CoAg2Cu5 (P3m1)

The starting structure is that of Cu (P6_3/mmc), with 1/8 of the Cu replaced by Co and 1/4 of the Cu replaced by Ag in one ordered arrangement.

How was it computed?
The geometry is from PBE (VASP, 500 eV cutoff) under symmetry constraints. Single-point runs followed with r2SCAN (VASP). Values from the machine-learned potential PET-OMat-S follow a separate relaxation.

Computing times, on virtual CPUs of a shared server
Method | k-points | One run
PBE (VASP) | 15×15×2 | 3.3 min on 6 CPUs
r2SCAN (VASP) | 15×15×2 | 17 min on 8 CPUs
PET-OMat-S | n/a | under 1 s on 1 CPU
One run is the wall time to compute the 8-atom cell from scratch, at fixed geometry with those k-points, plus any analysis of its bands, orbitals and charges, which differs between methods.

The density of states is a broadened average over interpolated bands, and can be 20% or more from the value at the Fermi level itself. The spins were started parallel, and another order may lie lower. The k-mesh alone can make changes of about 3% in the density of states, so its trend here is hardly resolved.

What does the calculation predict?
Property | Method and value
Formation energy (eV/atom) | PBE gives 0.160, PET-OMat-S gives 0.164
Spin moment per atom (μB) | PBE gives 0.20, r2SCAN gives 0.24
Volume per atom (Å³) | PBE gives 13.49, PET-OMat-S gives 13.36
Bulk modulus (GPa) | PET-OMat-S gives 127
Density of states at E_F (states/eV per atom) | PBE gives 0.49, r2SCAN gives 0.39

It has no band gap in PBE.

What is known of its stability?
At 0 K, PET-OMat-S finds no imaginary vibration at the zone centre. In PBE it is unstable against its elements.

Where are the atoms?
The crystal is trigonal (P3m1). Its primitive cell in extended XYZ format, in Å:
8
Lattice="2.3186 1.3386 0 -2.3186 1.3386 0 0 0 17.3843" pbc="T T T"
Co 0 0 8.483
Cu -0.773 1.339 2.382
Cu 0 0 4.421
Cu 0.773 1.339 6.471
Cu 0 0 13.101
Cu 0.773 1.339 15.131
Ag 0 0 0.066
Ag -0.773 1.339 10.79